Relaxed structures: AlB2P3

In AlB2P3, one B atom in 16 (site 2 of 2) was replaced by Si, Ga or Ge. All runs used one cell of 48 atoms, in which the atoms and the lattice relaxed.

AlB2P3 (P63mc), relaxed in BEEF-vdW (VASP):
{"group": "P6_3mc", "cell": {"a": 3.399, "c": 17.433}, "sites": [["Al", "2b", "1/3", "2/3", 0.3355], ["B", "2b", "1/3", "2/3", 0.0091], ["B", "2b", "1/3", "2/3", 0.6603], ["P", "2b", "1/3", "2/3", 0.1239], ["P", "2b", "1/3", "2/3", 0.4723], ["P", "2b", "1/3", "2/3", 0.7739]]}

AlB2P3 (P63mc), relaxed in r2SCAN+D3(BJ) (our DFT code):
{"group": "P6_3mc", "cell": {"a": 3.373, "c": 17.332}, "sites": [["Al", "2b", "1/3", "2/3", 0.3358], ["B", "2b", "1/3", "2/3", 0.009], ["B", "2b", "1/3", "2/3", 0.6602], ["P", "2b", "1/3", "2/3", 0.1239], ["P", "2b", "1/3", "2/3", 0.4723], ["P", "2b", "1/3", "2/3", 0.7739]]}

AlB2P3 (P63mc), relaxed in HSE06 (our DFT code):
{"group": "P6_3mc", "cell": {"a": 3.378, "c": 17.358}, "sites": [["Al", "2b", "1/3", "2/3", 0.6643], ["B", "2b", "1/3", "2/3", 0.34], ["B", "2b", "1/3", "2/3", 0.9909], ["P", "2b", "1/3", "2/3", 0.2263], ["P", "2b", "1/3", "2/3", 0.5274], ["P", "2b", "1/3", "2/3", 0.8761]]}

Si substituting for B (site 2 of 2) in AlB2P3 (P63mc), 1 in 16, relaxed in r2SCAN (our DFT code):
{"group": "P3m1", "cell": {"a": 6.84, "c": 17.427}, "sites": [["Al", "1a", 0, 0, 0.3354], ["Al", "1c", "2/3", "1/3", 0.8357], ["Al", "3d", 0.1692, 0.3384, 0.8327], ["Al", "3d", 0.5011, 0.0022, 0.3363], ["B", "1a", 0, 0, 0.6608], ["B", "1c", "2/3", "1/3", 0.16], ["B", "1c", "2/3", "1/3", 0.5088], ["B", "3d", 0.0006, 0.5003, 0.0099], ["B", "3d", 0.1663, 0.3327, 0.5088], ["B", "3d", 0.1687, 0.3375, 0.1624], ["B", "3d", 0.5003, 0.0006, 0.6593], ["P", "1a", 0, 0, 0.1329], ["P", "1a", 0, 0, 0.4721], ["P", "1a", 0, 0, 0.7757], ["P", "1c", "2/3", "1/3", 0.274], ["P", "1c", "2/3", "1/3", 0.623], ["P", "1c", "2/3", "1/3", 0.9726], ["P", "3d", 0.0006, 0.5003, 0.1245], ["P", "3d", 0.1664, 0.3329, 0.6236], ["P", "3d", 0.1678, 0.3356, 0.276], ["P", "3d", 0.1808, 0.3616, 0.969], ["P", "3d", 0.5002, 0.0004, 0.4725], ["P", "3d", 0.5016, 0.0032, 0.7727], ["Si", "1a", 0, 0, 0.0058]]}

Si substituting for B (site 2 of 2) in AlB2P3 (P63mc), 1 in 16, relaxed in PBEsol (our DFT code):
{"group": "P3m1", "cell": {"a": 6.794, "c": 17.401}, "sites": [["Al", "1a", 0, 0, 0.336], ["Al", "1c", "2/3", "1/3", 0.8365], ["Al", "3d", 0.1696, 0.3392, 0.8332], ["Al", "3d", 0.5014, 0.0029, 0.3371], ["B", "1a", 0, 0, 0.6604], ["B", "1c", "2/3", "1/3", 0.1593], ["B", "1c", "2/3", "1/3", 0.5089], ["B", "3d", 0.0001, 0.5, 0.0102], ["B", "3d", 0.1663, 0.3325, 0.509], ["B", "3d", 0.1688, 0.3375, 0.162], ["B", "3d", 0.5003, 0.0006, 0.6586], ["P", "1a", 0, 0, 0.1336], ["P", "1a", 0, 0, 0.4728], ["P", "1a", 0, 0, 0.7749], ["P", "1c", "2/3", "1/3", 0.2727], ["P", "1c", "2/3", "1/3", 0.6229], ["P", "1c", "2/3", "1/3", 0.9735], ["P", "3d", 0.0006, 0.5003, 0.1245], ["P", "3d", 0.1664, 0.3327, 0.6236], ["P", "3d", 0.168, 0.3361, 0.2751], ["P", "3d", 0.1819, 0.3638, 0.9694], ["P", "3d", 0.5002, 0.0004, 0.4734], ["P", "3d", 0.5019, 0.0039, 0.7715], ["Si", "1a", 0, 0, 0.006]]}

Si substituting for B (site 2 of 2) in AlB2P3 (P63mc), 1 in 16, relaxed in BEEF-vdW (VASP):
{"group": "P3m1", "cell": {"a": 6.858, "c": 17.474}, "sites": [["Al", "1a", 0, 0, 0.3353], ["Al", "1c", "2/3", "1/3", 0.8358], ["Al", "3d", 0.1694, 0.3389, 0.8328], ["Al", "3d", 0.5011, 0.0023, 0.3363], ["B", "1a", 0, 0, 0.6609], ["B", "1c", "2/3", "1/3", 0.1599], ["B", "1c", "2/3", "1/3", 0.5089], ["B", "3d", 0.0008, 0.5004, 0.01], ["B", "3d", 0.1663, 0.3326, 0.509], ["B", "3d", 0.1688, 0.3375, 0.1624], ["B", "3d", 0.5003, 0.0006, 0.6592], ["P", "1a", 0, 0, 0.1331], ["P", "1a", 0, 0, 0.4721], ["P", "1a", 0, 0, 0.7757], ["P", "1c", "2/3", "1/3", 0.2738], ["P", "1c", "2/3", "1/3", 0.623], ["P", "1c", "2/3", "1/3", 0.9727], ["P", "3d", 0.0007, 0.5004, 0.1245], ["P", "3d", 0.1664, 0.3328, 0.6236], ["P", "3d", 0.1678, 0.3357, 0.2758], ["P", "3d", 0.1811, 0.3623, 0.9691], ["P", "3d", 0.5002, 0.0003, 0.4726], ["P", "3d", 0.5017, 0.0034, 0.7725], ["Si", "1a", 0, 0, 0.0058]]}

Si substituting for B (site 2 of 2) in AlB2P3 (P63mc), 1 in 16, relaxed in r2SCAN+D3(BJ) (our DFT code):
{"group": "P3m1", "cell": {"a": 6.807, "c": 17.367}, "sites": [["Al", "1a", 0, 0, 0.3356], ["Al", "1c", "2/3", "1/3", 0.836], ["Al", "3d", 0.1691, 0.3383, 0.8331], ["Al", "3d", 0.5012, 0.0023, 0.3365], ["B", "1a", 0, 0, 0.6607], ["B", "1c", "2/3", "1/3", 0.1598], ["B", "1c", "2/3", "1/3", 0.5088], ["B", "3d", 0.0003, 0.5002, 0.0099], ["B", "3d", 0.1663, 0.3326, 0.5088], ["B", "3d", 0.1687, 0.3375, 0.1623], ["B", "3d", 0.5003, 0.0006, 0.6592], ["P", "1a", 0, 0, 0.1329], ["P", "1a", 0, 0, 0.4721], ["P", "1a", 0, 0, 0.7755], ["P", "1c", "2/3", "1/3", 0.2738], ["P", "1c", "2/3", "1/3", 0.6231], ["P", "1c", "2/3", "1/3", 0.9726], ["P", "3d", 0.0006, 0.5003, 0.1245], ["P", "3d", 0.1664, 0.3328, 0.6236], ["P", "3d", 0.1678, 0.3357, 0.2758], ["P", "3d", 0.1809, 0.3618, 0.9691], ["P", "3d", 0.5002, 0.0004, 0.4725], ["P", "3d", 0.5016, 0.0031, 0.7726], ["Si", "1a", 0, 0, 0.0057]]}

Ga substituting for B (site 2 of 2) in AlB2P3 (P63mc), 1 in 16, relaxed in r2SCAN (our DFT code):
{"group": "P3m1", "cell": {"a": 6.848, "c": 17.477}, "sites": [["Al", "1a", 0, 0, 0.3357], ["Al", "1c", "2/3", "1/3", 0.8346], ["Al", "3d", 0.1701, 0.3403, 0.8325], ["Al", "3d", 0.5014, 0.0029, 0.3368], ["B", "1a", 0, 0, 0.6614], ["B", "1c", "2/3", "1/3", 0.1599], ["B", "1c", "2/3", "1/3", 0.5091], ["B", "3d", 0.005, 0.5025, 0.0086], ["B", "3d", 0.1662, 0.3324, 0.5091], ["B", "3d", 0.1676, 0.3352, 0.1639], ["B", "3d", 0.5004, 0.0008, 0.6591], ["Ga", "1a", 0, 0, 0.0057], ["P", "1a", 0, 0, 0.1352], ["P", "1a", 0, 0, 0.4722], ["P", "1a", 0, 0, 0.7761], ["P", "1c", "2/3", "1/3", 0.2739], ["P", "1c", "2/3", "1/3", 0.6229], ["P", "1c", "2/3", "1/3", 0.9717], ["P", "3d", 0.0011, 0.5006, 0.1244], ["P", "3d", 0.1663, 0.3327, 0.6236], ["P", "3d", 0.1682, 0.3365, 0.2772], ["P", "3d", 0.1818, 0.3636, 0.9674], ["P", "3d", 0.5003, 0.0006, 0.4727], ["P", "3d", 0.5015, 0.0029, 0.7719]]}

Ga substituting for B (site 2 of 2) in AlB2P3 (P63mc), 1 in 16, relaxed in PBEsol (our DFT code):
{"group": "P3m1", "cell": {"a": 6.801, "c": 17.449}, "sites": [["Al", "1a", 0, 0, 0.3361], ["Al", "1c", "2/3", "1/3", 0.8355], ["Al", "3d", 0.1705, 0.3409, 0.8331], ["Al", "3d", 0.5018, 0.0037, 0.3377], ["B", "1a", 0, 0, 0.661], ["B", "1c", "2/3", "1/3", 0.1591], ["B", "1c", "2/3", "1/3", 0.5092], ["B", "3d", 0.0042, 0.5021, 0.0089], ["B", "3d", 0.1662, 0.3323, 0.5092], ["B", "3d", 0.1678, 0.3357, 0.1633], ["B", "3d", 0.5004, 0.0008, 0.6584], ["Ga", "1a", 0, 0, 0.0059], ["P", "1a", 0, 0, 0.1356], ["P", "1a", 0, 0, 0.4728], ["P", "1a", 0, 0, 0.7753], ["P", "1c", "2/3", "1/3", 0.2726], ["P", "1c", "2/3", "1/3", 0.6229], ["P", "1c", "2/3", "1/3", 0.9727], ["P", "3d", 0.0013, 0.5006, 0.1243], ["P", "3d", 0.1663, 0.3325, 0.6236], ["P", "3d", 0.1686, 0.3372, 0.2763], ["P", "3d", 0.1826, 0.3651, 0.9679], ["P", "3d", 0.5003, 0.0006, 0.4736], ["P", "3d", 0.5017, 0.0034, 0.7708]]}

Ga substituting for B (site 2 of 2) in AlB2P3 (P63mc), 1 in 16, relaxed in BEEF-vdW (VASP):
{"group": "P3m1", "cell": {"a": 6.87, "c": 17.524}, "sites": [["Al", "1a", 0, 0, 0.3356], ["Al", "1c", "2/3", "1/3", 0.8345], ["Al", "3d", 0.1704, 0.3407, 0.8323], ["Al", "3d", 0.5016, 0.0031, 0.3369], ["B", "1a", 0, 0, 0.6614], ["B", "1c", "2/3", "1/3", 0.1598], ["B", "1c", "2/3", "1/3", 0.5092], ["B", "3d", 0.0053, 0.5026, 0.0087], ["B", "3d", 0.1662, 0.3323, 0.5092], ["B", "3d", 0.1677, 0.3353, 0.1641], ["B", "3d", 0.5004, 0.0008, 0.6589], ["Ga", "1a", 0, 0, 0.0058], ["P", "1a", 0, 0, 0.1358], ["P", "1a", 0, 0, 0.4722], ["P", "1a", 0, 0, 0.7761], ["P", "1c", "2/3", "1/3", 0.2737], ["P", "1c", "2/3", "1/3", 0.6229], ["P", "1c", "2/3", "1/3", 0.9717], ["P", "3d", 0.0012, 0.5006, 0.1244], ["P", "3d", 0.1663, 0.3326, 0.6236], ["P", "3d", 0.1684, 0.3368, 0.2773], ["P", "3d", 0.1825, 0.365, 0.9672], ["P", "3d", 0.5003, 0.0007, 0.4729], ["P", "3d", 0.5015, 0.0031, 0.7717]]}

Ga substituting for B (site 2 of 2) in AlB2P3 (P63mc), 1 in 16, relaxed in r2SCAN+D3(BJ) (our DFT code):
{"group": "P3m1", "cell": {"a": 6.815, "c": 17.417}, "sites": [["Al", "1a", 0, 0, 0.3358], ["Al", "1c", "2/3", "1/3", 0.8348], ["Al", "3d", 0.1701, 0.3401, 0.8327], ["Al", "3d", 0.5015, 0.0031, 0.337], ["B", "1a", 0, 0, 0.6613], ["B", "1c", "2/3", "1/3", 0.1597], ["B", "1c", "2/3", "1/3", 0.509], ["B", "3d", 0.0046, 0.5023, 0.0086], ["B", "3d", 0.1662, 0.3324, 0.509], ["B", "3d", 0.1677, 0.3353, 0.1638], ["B", "3d", 0.5004, 0.0008, 0.659], ["Ga", "1a", 0, 0, 0.0058], ["P", "1a", 0, 0, 0.1352], ["P", "1a", 0, 0, 0.4722], ["P", "1a", 0, 0, 0.776], ["P", "1c", "2/3", "1/3", 0.2737], ["P", "1c", "2/3", "1/3", 0.6229], ["P", "1c", "2/3", "1/3", 0.9718], ["P", "3d", 0.0011, 0.5006, 0.1244], ["P", "3d", 0.1663, 0.3327, 0.6236], ["P", "3d", 0.1683, 0.3367, 0.2771], ["P", "3d", 0.1818, 0.3637, 0.9674], ["P", "3d", 0.5003, 0.0006, 0.4728], ["P", "3d", 0.5014, 0.0028, 0.7718]]}

Ga substituting for B (site 2 of 2) in AlB2P3 (P63mc), 1 in 16, relaxed in HSE06 (our DFT code):
{"group": "P3m1", "cell": {"a": 6.827, "c": 17.445}, "sites": [["Al", "1a", 0, 0, 0.3357], ["Al", "1c", "2/3", "1/3", 0.8347], ["Al", "3d", 0.1703, 0.3406, 0.8325], ["Al", "3d", 0.5016, 0.0031, 0.337], ["B", "1a", 0, 0, 0.6611], ["B", "1c", "2/3", "1/3", 0.1595], ["B", "1c", "2/3", "1/3", 0.5091], ["B", "3d", 0.0046, 0.5023, 0.0087], ["B", "3d", 0.1662, 0.3324, 0.5091], ["B", "3d", 0.1678, 0.3355, 0.1637], ["B", "3d", 0.5004, 0.0008, 0.6587], ["Ga", "1a", 0, 0, 0.0058], ["P", "1a", 0, 0, 0.1356], ["P", "1a", 0, 0, 0.4725], ["P", "1a", 0, 0, 0.7759], ["P", "1c", "2/3", "1/3", 0.2736], ["P", "1c", "2/3", "1/3", 0.6229], ["P", "1c", "2/3", "1/3", 0.9721], ["P", "3d", 0.0013, 0.5006, 0.1245], ["P", "3d", 0.1663, 0.3326, 0.6236], ["P", "3d", 0.1684, 0.3368, 0.277], ["P", "3d", 0.1824, 0.3647, 0.9676], ["P", "3d", 0.5003, 0.0007, 0.4732], ["P", "3d", 0.5015, 0.003, 0.7715]]}

Ge substituting for B (site 2 of 2) in AlB2P3 (P63mc), 1 in 16, relaxed in r2SCAN (our DFT code):
{"group": "P3m1", "cell": {"a": 6.851, "c": 17.447}, "sites": [["Al", "1a", 0, 0, 0.3357], ["Al", "1c", "2/3", "1/3", 0.8355], ["Al", "3d", 0.1707, 0.3413, 0.832], ["Al", "3d", 0.5015, 0.0029, 0.3367], ["B", "1a", 0, 0, 0.6613], ["B", "1c", "2/3", "1/3", 0.1598], ["B", "1c", "2/3", "1/3", 0.5087], ["B", "3d", 0.0027, 0.5014, 0.0098], ["B", "3d", 0.1661, 0.3323, 0.5089], ["B", "3d", 0.1686, 0.3372, 0.1633], ["B", "3d", 0.5005, 0.0009, 0.6588], ["Ge", "1a", 0, 0, 0.0052], ["P", "1a", 0, 0, 0.1357], ["P", "1a", 0, 0, 0.4721], ["P", "1a", 0, 0, 0.7767], ["P", "1c", "2/3", "1/3", 0.2738], ["P", "1c", "2/3", "1/3", 0.6227], ["P", "1c", "2/3", "1/3", 0.9725], ["P", "3d", 0.0013, 0.5006, 0.1246], ["P", "3d", 0.1663, 0.3326, 0.6235], ["P", "3d", 0.1681, 0.3361, 0.2768], ["P", "3d", 0.1852, 0.3703, 0.9677], ["P", "3d", 0.5003, 0.0006, 0.4727], ["P", "3d", 0.5021, 0.0043, 0.772]]}

Ge substituting for B (site 2 of 2) in AlB2P3 (P63mc), 1 in 16, relaxed in PBEsol (our DFT code):
{"group": "P3m1", "cell": {"a": 6.806, "c": 17.421}, "sites": [["Al", "1a", 0, 0, 0.3361], ["Al", "1c", "2/3", "1/3", 0.8364], ["Al", "3d", 0.1712, 0.3423, 0.8323], ["Al", "3d", 0.5018, 0.0037, 0.3375], ["B", "1a", 0, 0, 0.661], ["B", "1c", "2/3", "1/3", 0.1592], ["B", "1c", "2/3", "1/3", 0.5088], ["B", "3d", 0.0019, 0.5009, 0.0102], ["B", "3d", 0.1661, 0.3321, 0.509], ["B", "3d", 0.1687, 0.3374, 0.1629], ["B", "3d", 0.5005, 0.0009, 0.6581], ["Ge", "1a", 0, 0, 0.0054], ["P", "1a", 0, 0, 0.1364], ["P", "1a", 0, 0, 0.4728], ["P", "1a", 0, 0, 0.776], ["P", "1c", "2/3", "1/3", 0.2726], ["P", "1c", "2/3", "1/3", 0.6225], ["P", "1c", "2/3", "1/3", 0.9735], ["P", "3d", 0.0012, 0.5006, 0.1246], ["P", "3d", 0.1662, 0.3324, 0.6236], ["P", "3d", 0.1684, 0.3368, 0.2759], ["P", "3d", 0.1861, 0.3722, 0.968], ["P", "3d", 0.5003, 0.0005, 0.4736], ["P", "3d", 0.5026, 0.0052, 0.7708]]}

Ge substituting for B (site 2 of 2) in AlB2P3 (P63mc), 1 in 16, relaxed in BEEF-vdW (VASP):
{"group": "P3m1", "cell": {"a": 6.873, "c": 17.5}, "sites": [["Al", "1a", 0, 0, 0.3355], ["Al", "1c", "2/3", "1/3", 0.8355], ["Al", "3d", 0.1711, 0.3421, 0.8318], ["Al", "3d", 0.5016, 0.0032, 0.3368], ["B", "1a", 0, 0, 0.6614], ["B", "1c", "2/3", "1/3", 0.1598], ["B", "1c", "2/3", "1/3", 0.5088], ["B", "3d", 0.003, 0.5015, 0.0099], ["B", "3d", 0.1661, 0.3321, 0.509], ["B", "3d", 0.1687, 0.3374, 0.1635], ["B", "3d", 0.5005, 0.001, 0.6586], ["Ge", "1a", 0, 0, 0.0051], ["P", "1a", 0, 0, 0.1363], ["P", "1a", 0, 0, 0.4722], ["P", "1a", 0, 0, 0.7768], ["P", "1c", "2/3", "1/3", 0.2737], ["P", "1c", "2/3", "1/3", 0.6226], ["P", "1c", "2/3", "1/3", 0.9726], ["P", "3d", 0.0014, 0.5007, 0.1247], ["P", "3d", 0.1662, 0.3325, 0.6235], ["P", "3d", 0.1682, 0.3365, 0.2768], ["P", "3d", 0.1861, 0.3723, 0.9674], ["P", "3d", 0.5003, 0.0006, 0.4728], ["P", "3d", 0.5023, 0.0046, 0.7717]]}

Ge substituting for B (site 2 of 2) in AlB2P3 (P63mc), 1 in 16, relaxed in r2SCAN+D3(BJ) (our DFT code):
{"group": "P3m1", "cell": {"a": 6.818, "c": 17.387}, "sites": [["Al", "1a", 0, 0, 0.3358], ["Al", "1c", "2/3", "1/3", 0.8358], ["Al", "3d", 0.1705, 0.3411, 0.8322], ["Al", "3d", 0.5015, 0.0031, 0.3369], ["B", "1a", 0, 0, 0.6612], ["B", "1c", "2/3", "1/3", 0.1597], ["B", "1c", "2/3", "1/3", 0.5087], ["B", "3d", 0.0022, 0.5011, 0.0098], ["B", "3d", 0.1661, 0.3322, 0.5088], ["B", "3d", 0.1687, 0.3373, 0.1632], ["B", "3d", 0.5005, 0.0009, 0.6587], ["Ge", "1a", 0, 0, 0.0053], ["P", "1a", 0, 0, 0.1358], ["P", "1a", 0, 0, 0.4721], ["P", "1a", 0, 0, 0.7765], ["P", "1c", "2/3", "1/3", 0.2736], ["P", "1c", "2/3", "1/3", 0.6227], ["P", "1c", "2/3", "1/3", 0.9726], ["P", "3d", 0.0012, 0.5006, 0.1246], ["P", "3d", 0.1662, 0.3325, 0.6235], ["P", "3d", 0.1681, 0.3363, 0.2766], ["P", "3d", 0.1851, 0.3702, 0.9677], ["P", "3d", 0.5003, 0.0006, 0.4727], ["P", "3d", 0.5021, 0.0043, 0.7719]]}
